Relaxed structures: AgAuNi4Sn4

The amount of As in AgAuNi4Sn4 was varied, by putting it in place of one Sn atom (site 2 of 4) in cells of 20 and 10 atoms. In each cell the atoms and the lattice relaxed.

As substituting for Sn (site 2 of 4) in AgAuNi4Sn4 (Pm), 12.5% As, relaxed in LDA:
20
Lattice="-5.2797 -4.1612 -0.0015 5.2797 -4.1612 0.0015 0.0022 4.1612 7.2278" pbc="T T T"
As 1.738 -6.242 0.031
Ni 2.565 -4.252 1.162
Ni -2.715 -4.071 1.161
Ag -0.079 -4.145 1.215
Ag -0.079 -0.016 1.215
Ni -4.068 -2.081 2.271
Sn -1.445 -2.081 2.401
Ni 1.276 -2.081 2.398
Sn 3.823 -2.081 2.384
Sn 1.631 -4.176 3.628
Sn 1.631 0.015 3.628
Ni -2.717 -2.081 4.826
Au -0.089 -2.081 4.765
Au -0.075 2.081 4.788
Ni 2.573 -2.081 4.94
Sn -1.409 -0.017 6.029
Sn 3.871 0.017 6.031
Ni 1.274 -0.147 6.105
Ni -4.006 0.147 6.104
Sn 1.602 2.081 7.197

As substituting for Sn (site 2 of 4) in AgAuNi4Sn4 (Pm), 25% As, relaxed in LDA:
10
Lattice="0 -4.0944 0 -5.3271 0 -0.0054 -0.0083 0 -7.1633" pbc="T T T"
Ni -2.753 0 -6.022
Ag -0.104 0 -5.958
Ni -4.074 -2.047 -4.941
Sn -1.494 -2.047 -4.796
Sn -3.689 0 -3.565
Au -0.087 -2.047 -2.465
Ni -2.746 -2.047 -2.24
Sn -1.412 0 -1.181
Ni -4.036 0 -1.072
As -3.615 -2.047 -0.017
